Computed properties of ZrTiCrN (P-6m2)

ZrTiCrN was modelled from ZrTiAlN (P-6m2; itself made from Zr2AlN by substitution) by replacing Al by Cr.

How was it computed?
VASP relaxed the cell in PBEsol, with PBE PAW potentials (N, Ti_sv, Cr_pv, Zr_sv), a 520 eV cutoff, Gaussian smearing of 0.1 eV. That geometry also served for all-electron LDA (FLEUR). A copy was also relaxed with the machine-learned potential MACE-MPA-0.

Computing times, on virtual CPUs of a shared server
Method | k-points | One run
PBEsol (VASP) | 14×14×3 | not given
LDA (FLEUR) | 14×14×3 | 18 min on 6 CPUs
MACE-MPA-0 | n/a | under 1 s on 1 CPU
One run is the wall time to compute the 8-atom cell from scratch, at fixed geometry with those k-points, plus any analysis of its bands, orbitals and charges, which differs between methods.

The density of states is a broadened average over interpolated bands, and can be 20% or more from the value at the Fermi level itself. The spins were started parallel, and another order may lie lower.

Where are the atoms?
The crystal is hexagonal (P-6m2). Its primitive cell in extended XYZ format, in Å:
8
Lattice="3.0321 0 0 -1.516 2.6259 0 0 0 13.6696" pbc="T T T"
N 0 0 3.212
N 0 0 10.458
Cr 1.516 0.875 0
Cr 0 1.751 6.835
Ti 0 1.751 11.608
Ti 0 1.751 2.061
Zr 1.516 0.875 4.612
Zr 1.516 0.875 9.057

What is known of its stability?
At 0 K, MACE-MPA-0 finds no imaginary vibration in a supercell of 32 atoms.

What does the calculation predict?
Formation energy (eV/atom): PBEsol gives −0.701, MACE-MPA-0 gives −0.642
Spin moment per atom (μB): PBEsol gives 0.48, LDA gives 0.41
Volume per atom (Å³): PBEsol gives 13.60, MACE-MPA-0 gives 13.94
Bulk modulus (GPa): MACE-MPA-0 gives 124
Density of states at E_F (states/eV per atom): PBEsol gives 0.72, LDA gives 0.83

It has no band gap in PBEsol, and the states at the Fermi level are mainly Cr d and Ti d.